Trigonal TiCo2PtSi5 from first principles

TiCo2PtSi5 was derived from TiCo2NiSi5 (P3m1; itself made from CoSi2 by substitution) by replacing Ni by Pt.

How was it computed?
We optimised the atoms and lattice with plane-wave r2SCAN in VASP, keeping the symmetry. For comparison we relaxed it with PBEsol (GPAW) and the machine-learned potential PET-OMat-S.

Computing times, on virtual CPUs of a shared Intel Xeon server
Method | k-points | One run
r2SCAN (VASP) | 9×9×3 | not given
r2SCAN (GPAW) | 9×9×3 | 1.7 min on 8 CPUs
PBEsol (GPAW) | 9×9×3 | 2.2 min on 2 CPUs
MS-PBEl (VASP) | 9×9×3 | not given
MS2 (VASP) | 9×9×3 | not given
PET-OMat-S | n/a | under 1 s on 1 CPU
One run is the wall time to compute the 9-atom cell from scratch, at fixed geometry with those k-points, plus any analysis of its bands, orbitals and charges, which differs between methods.

The properties listed below are for a state with no moment on Co. The density of states is a broadened average over interpolated bands, and can be 20% or more from the value at the Fermi level itself.

Where are the atoms?
The crystal is trigonal (P3m1). Its primitive cell in extended XYZ format, in Å:
9
Lattice="1.9182 0 3.3225 1.9182 0 -3.3225 0 9.934 0" pbc="T T T"
Si 0 2.179 0
Si 1.918 0.681 1.107
Si 1.918 4.355 -1.107
Si 1.918 9.041 -1.107
Si 0 7.555 0
Ti 1.918 5.954 1.107
Co 0 9.878 0
Co 1.918 6.762 -1.107
Pt 1.918 3.265 1.107

What does the calculation predict?
Property | Method and value
Formation energy (eV/atom) | r2SCAN gives −0.528, PBEsol gives −0.617, PET-OMat-S gives −0.546
Volume per atom (Å³) | r2SCAN gives 14.07, PBEsol gives 14.06, PET-OMat-S gives 14.37
Bulk modulus (GPa) | PET-OMat-S gives 162
Density of states at E_F (states/eV per atom) | r2SCAN gives 0.43, PBEsol gives 0.45

It has no band gap in r2SCAN.

What is known of its stability?
At 0 K, PET-OMat-S finds no imaginary vibration in a supercell of 36 atoms.